Relaxed structures: GaSe

In GaSe, every Ga atom was replaced by Al or In. Each began in the structure of GaSe, and the atoms and the lattice relaxed within its symmetry.

AlSe (P63mc), relaxed in r2SCAN+D3(BJ) (our DFT code):
{"group": "P6_3mc", "cell": {"a": 3.742, "c": 32.9}, "sites": [["Al", "2a", 0, 0, 0.0401], ["Al", "2a", 0, 0, 0.462], ["Al", "2b", "1/3", "2/3", 0.2117], ["Al", "2b", "1/3", "2/3", 0.2899], ["Se", "2a", 0, 0, 0.177], ["Se", "2a", 0, 0, 0.3246], ["Se", "2b", "1/3", "2/3", 0.4273], ["Se", "2b", "1/3", "2/3", 0.5748]]}

AlSe (P63mc), relaxed in rVV10 (our DFT code):
{"group": "P6_3mc", "cell": {"a": 3.809, "c": 32.761}, "sites": [["Al", "2a", 0, 0, 0.0406], ["Al", "2a", 0, 0, 0.4617], ["Al", "2b", "1/3", "2/3", 0.2113], ["Al", "2b", "1/3", "2/3", 0.2901], ["Se", "2a", 0, 0, 0.1759], ["Se", "2a", 0, 0, 0.3256], ["Se", "2b", "1/3", "2/3", 0.4263], ["Se", "2b", "1/3", "2/3", 0.576]]}

AlSe (P63mc), relaxed in LDA (CP2K):
{"group": "P6_3mc", "cell": {"a": 3.702, "c": 32.441}, "sites": [["Al", "2a", 0, 0, 0.0405], ["Al", "2a", 0, 0, 0.4619], ["Al", "2b", "1/3", "2/3", 0.2114], ["Al", "2b", "1/3", "2/3", 0.29], ["Se", "2a", 0, 0, 0.1755], ["Se", "2a", 0, 0, 0.3259], ["Se", "2b", "1/3", "2/3", 0.426], ["Se", "2b", "1/3", "2/3", 0.5764]]}

InSe (P63mc), relaxed in r2SCAN+D3(BJ) (our DFT code):
{"group": "P6_3mc", "cell": {"a": 4.022, "c": 33.815}, "sites": [["In", "2a", 0, 0, 0.0424], ["In", "2a", 0, 0, 0.46], ["In", "2b", "1/3", "2/3", 0.2095], ["In", "2b", "1/3", "2/3", 0.2918], ["Se", "2a", 0, 0, 0.1721], ["Se", "2a", 0, 0, 0.3292], ["Se", "2b", "1/3", "2/3", 0.4227], ["Se", "2b", "1/3", "2/3", 0.5797]]}

InSe (P63mc), relaxed in rVV10 (our DFT code):
{"group": "P6_3mc", "cell": {"a": 4.117, "c": 33.543}, "sites": [["In", "2a", 0, 0, 0.0438], ["In", "2a", 0, 0, 0.4592], ["In", "2b", "1/3", "2/3", 0.2081], ["In", "2b", "1/3", "2/3", 0.2927], ["Se", "2a", 0, 0, 0.1699], ["Se", "2a", 0, 0, 0.3309], ["Se", "2b", "1/3", "2/3", 0.421], ["Se", "2b", "1/3", "2/3", 0.582]]}

InSe (P63mc), relaxed in LDA (CP2K):
{"group": "P6_3mc", "cell": {"a": 3.981, "c": 33.031}, "sites": [["In", "2a", 0, 0, 0.0432], ["In", "2a", 0, 0, 0.4599], ["In", "2b", "1/3", "2/3", 0.2087], ["In", "2b", "1/3", "2/3", 0.292], ["Se", "2a", 0, 0, 0.1701], ["Se", "2a", 0, 0, 0.3306], ["Se", "2b", "1/3", "2/3", 0.4213], ["Se", "2b", "1/3", "2/3", 0.5818]]}

AlSe (P63mc), held on the lattice of GaSe, relaxed in r2SCAN+D3(BJ) (our DFT code):
{"group": "P6_3mc", "cell": {"a": 3.754, "c": 32.191}, "sites": [["Al", "2a", 0, 0, 0.0409], ["Al", "2a", 0, 0, 0.4613], ["Al", "2b", "1/3", "2/3", 0.211], ["Al", "2b", "1/3", "2/3", 0.2905], ["Se", "2a", 0, 0, 0.1759], ["Se", "2a", 0, 0, 0.3256], ["Se", "2b", "1/3", "2/3", 0.4262], ["Se", "2b", "1/3", "2/3", 0.576]]}

AlSe (P63mc), held on the lattice of GaSe, relaxed in rVV10 (our DFT code):
{"group": "P6_3mc", "cell": {"a": 3.845, "c": 32.105}, "sites": [["Al", "2a", 0, 0, 0.0413], ["Al", "2a", 0, 0, 0.4611], ["Al", "2b", "1/3", "2/3", 0.2105], ["Al", "2b", "1/3", "2/3", 0.2907], ["Se", "2a", 0, 0, 0.1751], ["Se", "2a", 0, 0, 0.3262], ["Se", "2b", "1/3", "2/3", 0.4257], ["Se", "2b", "1/3", "2/3", 0.5768]]}

AlSe (P63mc), held on the lattice of GaSe, relaxed in LDA (CP2K):
{"group": "P6_3mc", "cell": {"a": 3.726, "c": 31.599}, "sites": [["Al", "2a", 0, 0, 0.0415], ["Al", "2a", 0, 0, 0.4611], ["Al", "2b", "1/3", "2/3", 0.2104], ["Al", "2b", "1/3", "2/3", 0.2907], ["Se", "2a", 0, 0, 0.1741], ["Se", "2a", 0, 0, 0.327], ["Se", "2b", "1/3", "2/3", 0.4249], ["Se", "2b", "1/3", "2/3", 0.5778]]}
